Relaxed structures: AlN

In AlN, one Al atom in 16 was replaced by Si, Ge or Sn. All runs used one cell of 32 atoms, in which the atoms and the lattice relaxed.

Si substituting for Al in AlN (Fm-3m), 1 in 16, spin-polarized, relaxed in PBE (Quantum ESPRESSO):
{"group": "Im-3m", "cell": {"a": 8.165}, "sites": [["Al", "6b", 0, 0, 0.5], ["Al", "24h", 0, 0.2506, 0.2506], ["N", "8c", 0.25, 0.25, 0.25], ["N", "12d", 0, 0.25, 0.5], ["N", "12e", 0, 0, 0.2503], ["Si", "2a", 0, 0, 0]]}

Ge substituting for Al in AlN (Fm-3m), 1 in 16, spin-polarized, relaxed in PBE (Quantum ESPRESSO):
{"group": "Im-3m", "cell": {"a": 8.2}, "sites": [["Al", "6b", 0, 0, 0.5], ["Al", "24h", 0, 0.2516, 0.2516], ["Ge", "2a", 0, 0, 0], ["N", "8c", 0.25, 0.25, 0.25], ["N", "12d", 0, 0.25, 0.5], ["N", "12e", 0, 0, 0.2585]]}

Sn substituting for Al in AlN (Fm-3m), 1 in 16, spin-polarized, relaxed in PBE (Quantum ESPRESSO):
{"group": "Im-3m", "cell": {"a": 8.28}, "sites": [["Al", "6b", 0, 0, 0.5], ["Al", "24h", 0, 0.254, 0.254], ["N", "8c", 0.25, 0.25, 0.25], ["N", "12d", 0, 0.25, 0.5], ["N", "12e", 0, 0, 0.2671], ["Sn", "2a", 0, 0, 0]]}
